Trigonal Al2B4N5As from first principles

Al2B4N5As was derived from Al2B4N5P (P-3m1; itself made from BN by substitution) by replacing P by As.

Structure relaxed by PBE+D3(BJ) in the program VASP.

Computing times, on virtual CPUs of a shared server
Method | k-points | One run
PBE+D3(BJ) (VASP) | 15×15×2 | 5 min on 1 CPU
One run is the wall time to compute the 12-atom cell from scratch, at fixed geometry with those k-points, plus any analysis of its bands, orbitals and charges, which differs between methods.

A machine-learned potential finds that this structure, once disturbed, distorts and gains at least 511 meV per atom. The density of states is a broadened average over interpolated bands, and can be 20% or more from the value at the Fermi level itself.

The crystal is trigonal (P-3m1). Its primitive cell in POSCAR format:
Al2B4N5As
1.0
2.5402 0 0
-1.2701 2.1999 0
0 0 24.7337
B N Al As
4 5 2 1
Direct
0.3333 0.6667 0.2462
0.6667 0.3333 0.3887
0.3333 0.6667 0.6113
0.6667 0.3333 0.7538
0 0 0.754
0 0 0.246
0 0 0.3875
0 0 0.5
0 0 0.6125
0.3333 0.6667 0.8929
0.6667 0.3333 0.1071
0 0 0

Property | PBE+D3(BJ)
Formation energy (eV/atom) | −0.242
Volume per atom (Å³) | 11.52
Density of states within 0.4 eV of E_F (states/eV per atom) | 0.24

It has no band gap in PBE+D3(BJ), and the states at the Fermi level are mainly N p.